Relaxed structures: Nb5Se4

In Nb5Se4, one Se atom in 12 was replaced by S or Cl. All runs used one cell of 27 atoms, in which the atoms and the lattice relaxed.

Nb5Se4 (I4/m), relaxed in SG4 (VASP):
{"group": "I4/m", "cell": {"a": 9.841, "c": 3.391}, "sites": [["Nb", "2a", 0, 0, 0], ["Nb", "8h", 0.1267, 0.8036, 0.5], ["Se", "8h", 0.0572, 0.2824, 0]]}

S substituting for Se in Nb5Se4 (I4/m), 1 in 12, relaxed in r2SCAN (our DFT code):
27
Lattice="-4.968 -4.9286 5.1669 -4.968 -4.9286 -5.1669 4.9857 -4.9463 5.1669" pbc="T T T"
Se -4.376 -7.711 -1.716
Nb -4.961 -4.938 -1.727
Se -2.163 -4.365 -1.717
Se -7.131 -9.293 -0.006
Se -0.561 -7.07 0.009
Nb -6.216 -6.858 0.01
Nb -3.015 -6.149 0.054
Nb -7.988 -11.124 1.722
Nb -1.92 -8.615 1.722
Nb 1.275 -7.96 1.722
Se -4.382 -7.73 1.722
S -2.321 -4.305 1.722
Nb -1.276 -2.007 1.722
Nb -3.692 -12.889 3.445
Se -2.754 -10.458 3.439
Se -0.561 -7.07 3.435
Nb -6.216 -6.858 3.434
Nb -3.015 -6.149 3.391
Nb 3.05 -3.681 3.464
Nb -1.918 -8.609 5.148
Nb 1.276 -7.961 5.167
Se -4.376 -7.711 5.16
Se 2.214 -5.529 5.173
Nb -4.961 -4.938 5.172
Se -2.774 -10.439 6.889
Nb 0.006 -9.87 6.889
Se -0.566 -7.089 6.889

S substituting for Se in Nb5Se4 (I4/m), 1 in 12, relaxed in PBEsol (our DFT code):
27
Lattice="-4.9248 -4.8901 5.0913 -4.9248 -4.8901 -5.0913 4.9437 -4.9091 5.0913" pbc="T T T"
Se -4.345 -7.66 -1.69
Nb -4.919 -4.901 -1.702
Se -2.135 -4.337 -1.692
Se -7.06 -9.227 -0.005
Se -0.547 -7.009 0.009
Nb -6.158 -6.815 0.009
Nb -2.975 -6.097 0.051
Nb -7.907 -11.034 1.697
Nb -1.912 -8.554 1.697
Nb 1.263 -7.889 1.697
Se -4.348 -7.674 1.697
S -2.301 -4.282 1.697
Nb -1.262 -2.003 1.697
Nb -2.975 -6.097 3.344
Nb -3.662 -12.779 3.395
Se -2.738 -10.369 3.389
Se -0.547 -7.009 3.386
Nb -6.158 -6.815 3.386
Nb 3.014 -3.656 3.412
Nb -1.911 -8.546 5.074
Nb 1.262 -7.889 5.091
Se -4.345 -7.66 5.084
Se 2.187 -5.479 5.097
Nb -4.919 -4.901 5.096
Se -2.756 -10.352 6.788
Nb 0.007 -9.793 6.788
Se -0.552 -7.026 6.788

S substituting for Se in Nb5Se4 (I4/m), 1 in 12, relaxed in SG4 (VASP):
27
Lattice="-4.9159 -4.8811 5.0745 -4.9159 -4.8811 -5.0745 4.9352 -4.9004 5.0745" pbc="T T T"
Se -4.342 -7.654 -1.685
Nb -4.91 -4.893 -1.697
Se -2.124 -4.335 -1.686
Se -7.04 -9.216 -0.006
Se -0.54 -6.988 0.009
Nb -6.152 -6.804 0.008
Nb -2.968 -6.092 0.049
Nb 0.006 -0.011 0.005
Nb -7.892 -11.018 1.692
Nb -1.91 -8.533 1.692
Nb 1.267 -7.873 1.692
Se -4.346 -7.667 1.692
S -2.293 -4.28 1.692
Nb -1.264 -1.999 1.692
Nb -2.968 -6.092 3.334
Nb -3.651 -12.754 3.384
Se -2.74 -10.345 3.378
Se -0.54 -6.988 3.374
Nb -6.152 -6.804 3.375
Nb 3.007 -3.645 3.401
Nb -1.908 -8.526 5.057
Nb 1.265 -7.873 5.074
Se -4.342 -7.654 5.068
Se 2.176 -5.463 5.08
Se -2.757 -10.327 6.766
Nb 0.009 -9.775 6.766
Se -0.545 -7.005 6.766

S substituting for Se in Nb5Se4 (I4/m), 1 in 12, relaxed in HSE06 (our DFT code):
27
Lattice="-4.9433 -4.9038 5.1128 -4.9433 -4.9038 -5.1128 4.9587 -4.9191 5.1128" pbc="T T T"
Se -4.352 -7.669 -1.7
Nb -4.937 -4.913 -1.709
Se -2.156 -4.337 -1.699
Se -7.099 -9.241 -0.005
Se -0.563 -7.037 0.009
Nb -6.179 -6.836 0.01
Nb -2.988 -6.114 0.051
Nb -7.934 -11.064 1.704
Nb -1.926 -8.575 1.704
Nb 1.261 -7.905 1.704
Se -4.356 -7.686 1.704
S -2.313 -4.283 1.704
Nb -1.269 -2.01 1.704
Nb -3.68 -12.809 3.408
Se -2.739 -10.406 3.404
Se -0.563 -7.037 3.4
Nb -6.179 -6.836 3.398
Nb -2.988 -6.114 3.358
Nb 3.02 -3.664 3.427
Nb -1.923 -8.568 5.094
Nb 1.263 -7.905 5.113
Se -4.352 -7.669 5.108
Se 2.204 -5.502 5.117
Nb -4.937 -4.913 5.117
Se -2.759 -10.389 6.817
Nb 0.004 -9.817 6.817
Se -0.567 -7.055 6.817

Cl substituting for Se in Nb5Se4 (I4/m), 1 in 12, relaxed in r2SCAN (our DFT code):
27
Lattice="-4.9649 -4.9638 5.1459 -4.9649 -4.9638 -5.1459 4.9845 -4.9835 5.1459" pbc="T T T"
Se -4.376 -7.684 -1.682
Se -2.196 -4.378 -1.673
Nb -0.019 -9.944 0.003
Se -7.161 -9.342 -0.042
Se -0.555 -7.193 -0.037
Nb -6.267 -6.899 -0.028
Nb -2.993 -6.138 0.12
Nb -7.982 -11.161 1.715
Nb -1.951 -8.676 1.715
Nb 1.251 -8.038 1.715
Se -4.42 -7.729 1.715
Cl -1.497 -4.657 1.715
Nb -1.301 -1.968 1.715
Nb -2.993 -6.138 3.311
Nb -3.714 -12.985 3.385
Se -2.815 -10.516 3.417
Nb -0.019 -9.944 3.427
Nb 2.992 -3.725 3.414
Se -0.555 -7.193 3.468
Nb -6.267 -6.899 3.459
Se -4.376 -7.684 5.112
Nb -1.973 -8.689 5.162
Nb 1.25 -8.021 5.191
Se 2.15 -5.552 5.159
Se -2.836 -10.534 6.861
Nb -0.058 -9.938 6.861
Se -0.603 -7.149 6.861

Cl substituting for Se in Nb5Se4 (I4/m), 1 in 12, relaxed in PBEsol (our DFT code):
27
Lattice="-4.9297 -4.9135 5.072 -4.9297 -4.9135 -5.072 4.9471 -4.9309 5.072" pbc="T T T"
Se -4.36 -7.624 -1.66
Se -2.166 -4.339 -1.657
Nb -0.016 -9.844 0.001
Se -7.096 -9.252 -0.034
Se -0.542 -7.102 -0.033
Nb -6.218 -6.832 -0.01
Nb -2.961 -6.08 0.103
Nb -7.923 -11.052 1.691
Nb -1.947 -8.591 1.691
Nb 1.24 -7.942 1.691
Se -4.385 -7.657 1.691
Cl -1.515 -4.62 1.691
Nb -1.292 -1.967 1.691
Nb -3.691 -12.842 3.345
Nb -2.961 -6.08 3.279
Se -2.801 -10.406 3.369
Nb -0.016 -9.844 3.38
Se -0.542 -7.102 3.414
Nb -6.218 -6.832 3.391
Nb 2.96 -3.679 3.377
Se -4.36 -7.624 5.042
Nb -1.97 -8.592 5.077
Nb 1.238 -7.929 5.108
Se 2.129 -5.493 5.084
Se -2.835 -10.407 6.763
Nb -0.061 -9.828 6.763
Se -0.588 -7.067 6.763

Cl substituting for Se in Nb5Se4 (I4/m), 1 in 12, relaxed in SG4 (VASP):
27
Lattice="-4.9221 -4.9069 5.0548 -4.9221 -4.9069 -5.0548 4.939 -4.9238 5.0548" pbc="T T T"
Se -4.36 -7.621 -1.655
Se -2.154 -4.338 -1.652
Nb -0.015 -9.831 0.001
Se -7.076 -9.245 -0.033
Se -0.536 -7.086 -0.033
Nb -6.213 -6.824 -0.01
Nb -2.954 -6.079 0.098
Nb -7.908 -11.043 1.685
Nb -1.945 -8.574 1.685
Nb 1.242 -7.929 1.685
Se -4.382 -7.65 1.685
Cl -1.51 -4.618 1.685
Nb -1.296 -1.967 1.685
Nb -3.681 -12.823 3.334
Nb -2.954 -6.079 3.272
Se -2.804 -10.386 3.358
Nb -0.015 -9.831 3.368
Se -0.536 -7.086 3.403
Nb -6.213 -6.824 3.379
Nb 2.952 -3.667 3.367
Se -4.36 -7.621 5.025
Nb -1.97 -8.574 5.058
Nb 1.242 -7.916 5.09
Se 2.118 -5.48 5.067
Se -2.837 -10.385 6.74
Nb -0.064 -9.815 6.74
Se -0.58 -7.051 6.74

Cl substituting for Se in Nb5Se4 (I4/m), 1 in 12, relaxed in HSE06 (our DFT code):
27
Lattice="-4.929 -4.9316 5.0972 -4.929 -4.9316 -5.0972 4.9585 -4.9611 5.0972" pbc="T T T"
Se -4.349 -7.642 -1.667
Se -2.179 -4.351 -1.664
Nb -0.011 -9.89 0.005
Se -7.108 -9.283 -0.035
Se -0.543 -7.148 -0.036
Nb -6.224 -6.863 -0.023
Nb -2.956 -6.105 0.109
Nb -7.911 -11.099 1.699
Nb -1.938 -8.627 1.699
Nb 1.254 -7.985 1.699
Se -4.378 -7.673 1.699
Cl -1.471 -4.642 1.699
Nb -1.288 -1.961 1.699
Nb -2.956 -6.105 3.289
Nb -3.681 -12.904 3.361
Se -2.785 -10.46 3.386
Nb -0.011 -9.89 3.394
Se -0.543 -7.148 3.434
Nb -6.224 -6.863 3.421
Nb 2.962 -3.698 3.391
Nb -1.967 -8.63 5.105
Nb 1.248 -7.972 5.134
Se -4.349 -7.642 5.065
Se 2.145 -5.528 5.109
Se -2.804 -10.466 6.796
Nb -0.052 -9.881 6.796
Se -0.588 -7.115 6.796
